Relaxed structures: TiReSi

The outermost plane of Re on both faces of a (10-10) film of TiReSi was replaced by Co, Mo or W. The film has 12 atoms in its cell. They relaxed, at the in-plane lattice that an earlier step gave it.

A (10-10) film of TiReSi, about 8 Å thick (on the ordered crystal's own axes), relaxed in PBEsol:
12
Lattice="6.758 0 0 0 3.2058 0 0 0 18.852" pbc="T T F"
Si 3.311 1.603 6.363
Re 1.501 0 6.643
Ti 6.161 1.603 6.774
Re 4.319 0 7.925
Si 0.038 0 8.611
Ti 2.038 1.603 8.782
Ti 5.417 1.603 10.07
Si 3.417 0 10.241
Re 0.94 0 10.927
Ti 2.782 1.603 12.078
Re 4.88 0 12.209
Si 6.69 1.603 12.489

A (10-10) film of TiReSi, about 8 Å thick (on the ordered crystal's own axes), relaxed in r2SCAN+SOC:
12
Lattice="6.758 0 0 0 3.2058 0 0 0 18.852" pbc="T T F"
Si 3.317 1.603 6.365
Re 1.503 0 6.617
Ti 6.16 1.603 6.739
Re 4.309 0 7.929
Si 0.037 0 8.59
Ti 2.041 1.603 8.779
Ti 5.42 1.603 10.073
Si 3.416 0 10.262
Re 0.93 0 10.923
Ti 2.781 1.603 12.113
Re 4.882 0 12.235
Si 6.696 1.603 12.488

A (10-10) film of TiReSi, about 8 Å thick (on the ordered crystal's own axes), with Co for the outermost Re, relaxed in PBEsol:
12
Lattice="6.758 0 0 0 3.2058 0 0 0 19.1243" pbc="T T F"
Si 3.162 1.603 6.56
Ti 6.226 1.603 6.915
Co 1.577 0 6.993
Re 4.31 0 8.038
Si 0.053 0 8.737
Ti 2.039 1.603 8.975
Ti 5.418 1.603 10.149
Si 3.432 0 10.387
Re 0.931 0 11.087
Co 4.956 0 12.132
Ti 2.847 1.603 12.209
Si 6.541 1.603 12.564

A (10-10) film of TiReSi, about 8 Å thick (on the ordered crystal's own axes), with Co for the outermost Re, relaxed in r2SCAN+SOC:
12
Lattice="6.758 0 0 0 3.2058 0 0 0 19.1243" pbc="T T F"
Si 3.162 1.603 6.549
Ti 6.227 1.603 6.898
Co 1.577 0 6.978
Re 4.304 0 8.029
Si 0.055 0 8.728
Ti 2.041 1.603 8.973
Ti 5.42 1.603 10.151
Si 3.434 0 10.397
Re 0.925 0 11.095
Co 4.956 0 12.147
Ti 2.848 1.603 12.226
Si 6.541 1.603 12.576

A (10-10) film of TiReSi, about 8 Å thick (on the ordered crystal's own axes), with Mo for the outermost Re, relaxed in PBEsol:
12
Lattice="6.758 0 0 0 3.2058 0 0 0 19.1243" pbc="T T F"
Si 3.33 1.603 6.485
Mo 1.5 0 6.655
Ti 6.119 1.603 6.951
Re 4.306 0 8.059
Si 0.058 0 8.732
Ti 2.053 1.603 8.916
Ti 5.432 1.603 10.208
Si 3.437 0 10.392
Re 0.927 0 11.065
Ti 2.74 1.603 12.173
Mo 4.879 0 12.469
Si 6.709 1.603 12.639

A (10-10) film of TiReSi, about 8 Å thick (on the ordered crystal's own axes), with Mo for the outermost Re, relaxed in r2SCAN+SOC:
12
Lattice="6.758 0 0 0 3.2058 0 0 0 19.1243" pbc="T T F"
Si 3.332 1.603 6.489
Mo 1.501 0 6.62
Ti 6.121 1.603 6.926
Re 4.301 0 8.06
Si 0.058 0 8.718
Ti 2.054 1.603 8.913
Ti 5.433 1.603 10.211
Si 3.437 0 10.406
Re 0.922 0 11.064
Ti 2.742 1.603 12.199
Mo 4.88 0 12.504
Si 6.711 1.603 12.635

A (10-10) film of TiReSi, about 8 Å thick (on the ordered crystal's own axes), with W for the outermost Re, relaxed in PBEsol:
12
Lattice="6.758 0 0 0 3.2058 0 0 0 19.1243" pbc="T T F"
Si 3.356 1.603 6.455
W 1.505 0 6.659
Ti 6.11 1.603 6.945
Re 4.292 0 8.059
Si 0.051 0 8.728
Ti 2.054 1.603 8.915
Ti 5.433 1.603 10.209
Si 3.43 0 10.396
Re 0.913 0 11.065
Ti 2.731 1.603 12.179
W 4.884 0 12.466
Si 6.735 1.603 12.669

A (10-10) film of TiReSi, about 8 Å thick (on the ordered crystal's own axes), with W for the outermost Re, relaxed in r2SCAN+SOC:
12
Lattice="6.758 0 0 0 3.2058 0 0 0 19.1243" pbc="T T F"
Si 3.357 1.603 6.455
W 1.507 0 6.631
Ti 6.109 1.603 6.917
Re 4.285 0 8.06
Si 0.051 0 8.713
Ti 2.057 1.603 8.911
Ti 5.436 1.603 10.213
Si 3.43 0 10.412
Re 0.906 0 11.065
Ti 2.73 1.603 12.207
W 4.886 0 12.494
Si 6.736 1.603 12.67
